Relaxed structures: SnSi4C5

In SnSi4C5, one C atom in 15 (site 2 of 5) was replaced by B, N or As. All runs used one cell of 30 atoms, in which the atoms and the lattice relaxed.

B substituting for C (site 2 of 5) in SnSi4C5 (R3m), 1 in 15, relaxed in PBE (VASP):
30
Lattice="4.804 -2.7736 0.0001 4.8039 2.7734 0 -1.6012 0.9245 13.2535" pbc="T T T"
Si 1.601 -0.925 0.607
Si 4.804 -0.925 0.607
Si 3.203 1.849 0.579
C 1.601 -0.925 2.536
C 4.804 -0.925 2.536
B 3.202 1.849 2.544
Si 0.031 0.018 3.16
Si 3.203 -0.036 3.16
Si 6.374 0.018 3.16
C 0.019 0.011 5.038
C 3.203 -0.022 5.038
C 6.386 0.011 5.039
Sn 1.613 0.931 5.994
Sn 4.792 0.931 5.994
Sn 8.007 0.911 5.994
C 1.605 0.926 8.203
C 4.8 0.927 8.203
C 8.007 0.92 8.203
Si 4.806 -0.924 8.804
Si 3.201 1.85 8.81
Si 6.405 1.847 8.804
C 4.807 -0.923 10.703
C 6.405 1.845 10.703
C 3.199 1.851 10.707
Si 3.208 -1.846 11.326
Si 1.601 0.918 11.326
Si 4.798 0.928 11.326
C 3.216 -1.841 13.214
C 1.601 0.909 13.214
C 4.791 0.932 13.214

N substituting for C (site 2 of 5) in SnSi4C5 (R3m), 1 in 15, relaxed in PBE (VASP):
30
Lattice="4.7799 -2.7597 -0.0071 4.7807 2.7611 -0.0036 -1.6081 0.9284 13.1157" pbc="T T T"
C 3.186 0.009 0.012
C 6.379 -0.002 0.008
C 4.773 2.758 0.012
Si 4.781 -0.918 0.586
Si 3.188 1.84 0.582
Si 6.373 1.84 0.586
C 4.786 -0.918 2.487
N 3.191 1.838 2.483
C 6.376 1.835 2.487
Si 0.027 0.014 3.128
Si 3.188 -0.03 3.125
Si 6.355 0.012 3.123
C 3.188 0.011 4.941
C 6.384 -0.005 4.939
C 4.772 2.755 4.941
Sn 3.188 -1.837 5.902
Sn 1.591 0.918 5.905
Sn 4.783 0.919 5.905
C 3.168 -1.826 8.112
C 1.573 0.93 8.116
C 4.765 0.93 8.111
Si 1.575 -0.909 8.706
Si 4.762 -0.909 8.702
Si 3.17 1.851 8.7
C 1.576 -0.908 10.615
C 4.761 -0.91 10.611
C 3.172 1.85 10.612
Si 1.576 0.935 11.214
Si 4.768 0.928 11.212
Si 7.946 0.929 11.207

As substituting for C (site 2 of 5) in SnSi4C5 (R3m), 1 in 15, spin-polarized, relaxed in PBE (VASP):
30
Lattice="4.8628 -2.8075 -0.0019 4.8631 2.8081 -0.001 -1.6249 0.9381 13.3528" pbc="T T T"
Si 3.243 1.872 0.3
Si 4.863 -0.935 0.572
Si 6.484 1.872 0.572
C 1.623 -0.937 2.543
C 4.865 -0.937 2.542
As 3.244 1.871 2.573
Si 3.244 -0.297 3.301
Si 0.259 0.147 3.302
Si 6.229 0.148 3.3
C 3.241 -0.053 5.125
C 0.046 0.027 5.126
C 6.437 0.027 5.124
Sn 8.104 0.897 6.066
Sn 1.655 0.956 6.068
Sn 4.828 0.956 6.067
C 3.238 -1.869 8.283
C 1.617 0.938 8.284
C 4.856 0.94 8.282
Si 4.861 -0.931 8.861
Si 3.235 1.876 8.863
Si 6.479 1.872 8.861
C 4.864 -0.929 10.773
C 3.23 1.879 10.775
C 6.479 1.867 10.773
Si 3.254 -1.859 11.363
Si 1.616 0.919 11.364
Si 4.84 0.949 11.364
C 3.267 -1.852 13.278
C 1.616 0.904 13.279
C 4.829 0.956 13.279
